Relaxed structures: ZrPtS2Se2

Sheets with different numbers of (100) layers were taken from layered ZrPtS2Se2, stacked as in the bulk. Indices refer to the conventional cell of the ordered crystal (Pm). Each sheet stands free in vacuum, and its atoms and in-plane lattice relaxed.

A sheet of ZrPtS2Se2 (Pm), 1 layer, relaxed in PBE+D3(BJ) (VASP):
6
Lattice="3.6537 0 0 0 5.9604 0 0 0 16.3199" pbc="T T F"
S 0 4.987 6.497
S 1.827 1.798 6.964
Zr 1.827 4.212 8.011
Pt 0 0.857 8.23
Se 0 2.951 9.639
Se 1.827 0.097 9.841

A sheet of ZrPtS2Se2 (Pm), 2 layers, relaxed in PBE+D3(BJ) (VASP):
12
Lattice="3.6593 0 0 0 5.9522 0 0 0 22.0861" pbc="T T F"
S 0 4.995 6.487
S 1.83 1.826 6.926
Zr 1.83 4.219 7.997
Pt 0 0.879 8.194
Se 0 2.96 9.638
Se 1.83 0.14 9.791
S 0 5.023 12.286
S 1.83 1.877 12.757
Zr 1.83 4.281 13.814
Pt 0 0.93 14.012
Se 0 3.022 15.427
Se 1.83 0.175 15.631
